Trigonal HoCsSe2 from first principles

HoCsSe2 was modelled from HoTlSe2 (R-3m) by replacing Tl by Cs.

PBEsol: plane-wave DFT (our DFT code), gave the structure
HSE06: hybrid DFT (our DFT code), at the PBEsol geometry
r2SCAN+SOC: meta-GGA DFT (VASP), at the PBEsol geometry

Computing times, on virtual CPUs of a shared AMD EPYC server
Method | k-points | One run
PBEsol (our DFT code) | 10×10×10 | 1.7 min on 2 CPUs
r2SCAN (VASP) | 10×10×10 | not given
r2SCAN+SOC (VASP) | 10×10×10 | not given
HISS (our DFT code) | 6×6×6 | 3.2 min on 6 CPUs
HSE06 (our DFT code) | 10×10×10 | 6.2 min on 16 CPUs
HSE06 (VASP) | 6×6×6 | not given
One run is the wall time to compute the 4-atom cell from scratch, at fixed geometry with those k-points, plus any analysis of its bands, orbitals and charges, which differs between methods.

PBEsol: Without U the 4f levels lie too near the Fermi level. HSE06: An open 4f shell can settle in one of several states, which need not be the lowest. r2SCAN+SOC: Without U the 4f levels lie too near the Fermi level; the spins' axis needn't be the easy one; such a functional's orbital moments tend to be too small, by 30 to 50% in metallic Fe and Co and several times over in CoO; the orbital moments and any gap depend on which of an open shell's states the run finds, which needn't be the lowest. The spins were started parallel, and another order may lie lower.

Property | PBEsol | HSE06 | r2SCAN+SOC
Band gap (eV) | 0.16 | 2.49 | 0.80
Formation energy (eV/atom) | −1.674 | n/a | n/a
Spin moment per atom (μB) | 1.00 | 1.00 | 0.99
Volume per atom (Å³) | 31.20 | n/a | n/a

The PBEsol gap is so narrow that the bands may be crossed or inverted.

At 0 K, the machine-learned potential PET-OMat-S finds no imaginary vibration in a supercell of 16 atoms.

The crystal is trigonal (R-3m). Its primitive cell in JSON:
{"lattice_angstrom": [[-4.1944, 0.0, 0.0], [2.0972, -3.6325, 0.0], [2.0972, 1.2108, 8.1918]], "species": ["Se", "Se", "Ho", "Cs"], "fractional": [[0.4569, 0.2285, 0.6854], [0.5431, 0.7715, 0.3146], [0.0, 0.5, 0.5], [0.0, 0.0, 0.0]]}